Relaxed structures: TaVO5

In TaVO5, one O atom in 20 (site 1 of 4) was replaced by H, As or Br. All runs used one cell of 28 atoms, in which the atoms and the lattice relaxed.

TaVO5 (Pnma), relaxed in r2SCAN+D3(BJ):
{"group": "Pnma", "cell": {"a": 11.876, "b": 5.541, "c": 6.958}, "sites": [["O", "4a", 0, 0, 0], ["O", "4c", 0.0781, 0.75, 0.6785], ["O", "4c", 0.2042, 0.25, 0.0262], ["O", "8d", 0.1235, 0, 0.3425], ["Ta", "4c", 0.0585, 0.25, 0.1576], ["V", "4c", 0.1546, 0.75, 0.4704]]}

H substituting for O (site 1 of 4) in TaVO5 (Pnma), 1 in 20, relaxed in r2SCAN:
28
Lattice="-0.0074 5.5424 0.011 -0.0442 0.0138 6.9161 11.8668 -0.0158 -0.0756" pbc="T T T"
H 0 0 0
O -0.004 2.771 0.006
O 2.362 1.321 0.158
V 7.804 4.169 0.196
O 7.409 0.023 1.048
O 7.467 2.8 1.126
Ta 0.717 1.435 1.171
O 5.009 1.416 1.164
O 10.857 1.308 2.073
O 1.297 5.391 2.246
Ta 6.602 1.388 2.324
O 1.417 2.641 2.483
O 8.337 1.327 3.295
V 1.801 4.142 3.287
O 5.911 -0.001 3.42
O 5.908 2.77 3.426
V 10.015 1.398 3.564
O 3.478 4.213 3.557
O 10.398 2.9 4.368
Ta 5.214 4.152 4.528
O 10.519 0.149 4.605
O 0.958 4.233 4.779
O 4.349 2.741 5.725
O 6.806 4.125 5.688
Ta 11.098 4.105 5.68
O 4.406 5.518 5.803
V 4.012 1.371 6.655
O 9.453 4.22 6.694

H substituting for O (site 1 of 4) in TaVO5 (Pnma), 1 in 20, relaxed in PBEsol:
28
Lattice="-0.0075 5.5458 0.011 -0.0407 0.0138 6.9277 11.8815 -0.0161 -0.0697" pbc="T T T"
H 0 0 0
O -0.004 2.773 0.006
O 2.373 1.33 0.163
V 7.806 4.171 0.203
O 7.423 0.018 1.062
O 7.466 2.8 1.129
Ta 0.73 1.443 1.172
O 5.029 1.407 1.159
O 10.898 1.303 2.097
Ta 6.611 1.389 2.328
O 1.328 5.417 2.253
O 1.423 2.671 2.47
O 8.357 1.332 3.28
V 1.803 4.157 3.295
O 5.92 -0.001 3.429
O 5.917 2.772 3.435
V 10.031 1.387 3.574
O 3.476 4.212 3.589
O 10.411 2.872 4.399
Ta 5.222 4.155 4.541
O 10.505 0.126 4.616
O 0.935 4.241 4.772
O 4.367 2.744 5.74
O 6.804 4.136 5.71
Ta 11.103 4.1 5.697
O 4.411 5.525 5.807
V 4.027 1.372 6.667
O 9.46 4.214 6.706

H substituting for O (site 1 of 4) in TaVO5 (Pnma), 1 in 20, relaxed in r2SCAN+D3(BJ):
28
Lattice="-0.0109 5.5287 0.0128 -0.0604 0.0161 6.8824 11.8326 -0.0235 -0.1032" pbc="T T T"
H 0 0 0
O -0.005 2.764 0.006
O 2.342 1.305 0.172
V 7.794 4.158 0.186
O 7.413 0.027 1.034
O 5.008 1.419 1.127
O 7.483 2.793 1.13
Ta 0.694 1.42 1.171
O 10.771 1.29 1.997
O 1.233 5.348 2.239
Ta 6.586 1.383 2.301
O 1.379 2.599 2.514
O 8.301 1.314 3.311
V 1.778 4.117 3.279
O 5.886 -0.004 3.39
O 5.881 2.761 3.396
V 9.983 1.404 3.514
O 3.46 4.208 3.481
O 10.383 2.922 4.278
Ta 5.175 4.138 4.491
O 10.528 0.174 4.553
O 0.99 4.232 4.795
Ta 11.067 4.101 5.621
O 4.279 2.728 5.662
O 6.754 4.102 5.665
O 4.348 5.494 5.758
V 3.967 1.364 6.606
O 9.419 4.216 6.62

As substituting for O (site 1 of 4) in TaVO5 (Pnma), 1 in 20, spin-polarized, relaxed in r2SCAN:
28
Lattice="0.0948 5.5907 0.1214 0.1379 0.152 7.0836 12.0153 0.2024 0.2354" pbc="T T T"
As 0 0 0
O 0.047 2.795 0.061
V 7.851 4.369 0.412
O 2.638 1.515 0.474
O 7.541 0.184 1.22
O 7.517 2.999 1.337
O 5.222 1.478 1.38
Ta 0.945 1.773 1.428
O 1.796 3.427 2.148
Ta 6.778 1.574 2.569
O 1.58 0.471 2.842
O 11.3 2.042 2.785
O 8.58 1.541 3.408
V 2.041 4.472 3.478
O 6.077 0.177 3.659
O 6.124 2.973 3.72
V 10.207 1.473 3.962
O 3.668 4.404 4.033
O 10.668 5.475 4.599
O 0.949 3.903 4.655
Ta 5.47 4.371 4.871
O 10.452 2.518 5.292
Ta 11.303 4.172 6.012
O 4.731 2.946 6.104
O 7.026 4.467 6.06
O 4.707 5.761 6.221
V 4.397 1.576 7.028
O 9.61 4.43 6.966

As substituting for O (site 1 of 4) in TaVO5 (Pnma), 1 in 20, spin-polarized, relaxed in PBEsol:
28
Lattice="0.0937 5.5892 0.1185 0.1337 0.1481 7.0953 12.0181 0.2 0.2285" pbc="T T T"
As 0 0 0
O 0.047 2.795 0.059
V 7.849 4.368 0.412
O 2.638 1.518 0.461
O 7.542 0.187 1.222
O 7.51 3 1.338
O 5.225 1.471 1.372
Ta 0.954 1.771 1.427
O 1.779 3.414 2.17
Ta 6.776 1.57 2.565
O 1.596 0.467 2.822
O 11.301 1.992 2.765
O 8.579 1.539 3.397
V 2.041 4.475 3.488
O 6.076 0.174 3.662
O 6.123 2.969 3.721
V 10.205 1.462 3.955
O 3.667 4.398 4.045
O 10.649 5.47 4.62
O 0.944 3.946 4.677
Ta 5.47 4.367 4.877
O 10.466 2.523 5.273
Ta 11.292 4.167 6.015
O 4.735 2.937 6.104
O 7.021 4.466 6.071
O 4.704 5.75 6.22
V 4.397 1.569 7.031
O 9.608 4.419 6.981

As substituting for O (site 1 of 4) in TaVO5 (Pnma), 1 in 20, spin-polarized, relaxed in r2SCAN+D3(BJ):
28
Lattice="0.0921 5.5713 0.1193 0.1411 0.1492 7.0582 11.9974 0.1959 0.2404" pbc="T T T"
As 0 0 0
O 0.046 2.786 0.06
V 7.844 4.354 0.407
O 2.627 1.498 0.484
O 7.537 0.19 1.212
O 7.518 2.986 1.335
O 5.21 1.473 1.383
Ta 0.936 1.772 1.433
O 1.8 3.441 2.112
Ta 6.772 1.565 2.561
O 11.275 2.062 2.789
O 1.566 0.487 2.861
O 8.567 1.527 3.414
V 2.037 4.46 3.459
O 6.069 0.173 3.649
O 6.115 2.958 3.709
V 10.193 1.456 3.959
O 3.663 4.389 4.004
O 0.956 3.855 4.629
O 10.664 5.429 4.557
Ta 5.458 4.352 4.857
O 10.431 2.476 5.306
Ta 11.294 4.145 5.985
O 7.021 4.444 6.035
O 4.713 2.93 6.083
O 4.693 5.726 6.206
O 9.603 4.419 6.934
V 4.386 1.563 7.011

Br substituting for O (site 1 of 4) in TaVO5 (Pnma), 1 in 20, spin-polarized, relaxed in r2SCAN:
28
Lattice="0.0881 5.6519 0.1303 0.1613 0.1611 7.0809 11.9097 0.1882 0.2774" pbc="T T T"
O 2.491 1.402 0.239
V 7.757 4.329 0.441
Br 11.223 0.327 0.62
O 7.453 0.155 1.179
O 7.234 2.998 1.331
Ta 1.042 1.935 1.407
O 5.036 1.353 1.468
O 1.821 3.361 2.275
Ta 6.704 1.456 2.533
O 1.699 0.498 2.629
O 11.311 2.056 2.851
O 8.542 1.588 3.318
V 2.127 4.648 3.502
O 6.068 2.865 3.758
O 6.204 5.704 3.779
V 10.128 1.569 3.98
O 3.708 4.43 4.16
O 0.891 4.231 4.717
Ta 5.517 4.278 4.874
O 10.504 5.725 4.85
O 10.363 2.792 5.184
O 7.104 4.45 6.009
Ta 11.261 4.228 6.072
O 4.804 2.941 6.219
O 4.825 5.814 6.25
V 4.373 1.515 7.028
O 0.325 3.083 7.091
O 9.541 4.255 7.147

Br substituting for O (site 1 of 4) in TaVO5 (Pnma), 1 in 20, spin-polarized, relaxed in PBEsol (doubtful):
28
Lattice="0.1101 5.6445 0.1359 0.1203 0.1691 7.0864 11.9477 0.2355 0.2068" pbc="T T T"
O 2.523 1.412 0.297
V 7.805 4.373 0.417
Br 11.298 0.336 0.584
O 7.479 0.175 1.171
O 7.371 3.025 1.327
O 5.125 1.438 1.363
Ta 1.014 1.887 1.394
O 1.814 3.322 2.325
Ta 6.73 1.524 2.524
O 1.633 0.421 2.636
O 11.329 2.102 2.754
O 8.545 1.586 3.325
V 2.07 4.576 3.518
O 6.072 2.932 3.713
O 6.197 5.76 3.757
V 10.168 1.599 3.907
O 3.693 4.512 4.052
O 0.963 4.244 4.79
Ta 5.49 4.345 4.847
O 10.618 5.742 4.788
O 10.433 2.815 5.122
Ta 11.238 4.274 6.017
O 7.035 4.472 6.03
O 4.703 2.971 6.108
O 4.775 5.833 6.196
V 4.343 1.558 6.978
O 9.557 4.355 7.038
O 0.301 3.069 7.102

Br substituting for O (site 1 of 4) in TaVO5 (Pnma), 1 in 20, spin-polarized, relaxed in r2SCAN+D3(BJ):
28
Lattice="0.0814 5.6281 0.1327 0.1745 0.1637 7.0529 11.8485 0.1738 0.3002" pbc="T T T"
O 2.461 1.354 0.203
V 7.708 4.308 0.451
Br 11.149 0.31 0.679
O 7.418 0.191 1.131
Ta 1.051 1.938 1.397
O 7.116 3.017 1.354
O 4.966 1.304 1.505
O 1.851 3.373 2.229
Ta 6.661 1.432 2.525
O 1.728 0.526 2.631
O 11.278 2.063 2.879
O 8.507 1.585 3.29
V 2.132 4.638 3.486
O 6.204 5.62 3.747
O 6.019 2.792 3.788
V 10.072 1.573 3.985
O 3.695 4.397 4.173
O 0.875 4.223 4.678
Ta 5.505 4.236 4.878
O 10.428 5.712 4.879
O 10.271 2.8 5.185
O 7.127 4.408 5.965
Ta 11.2 4.215 6.077
O 4.849 5.784 6.23
O 4.803 2.938 6.258
V 4.361 1.489 7.018
O 0.348 3.074 7.045
O 9.509 4.189 7.204
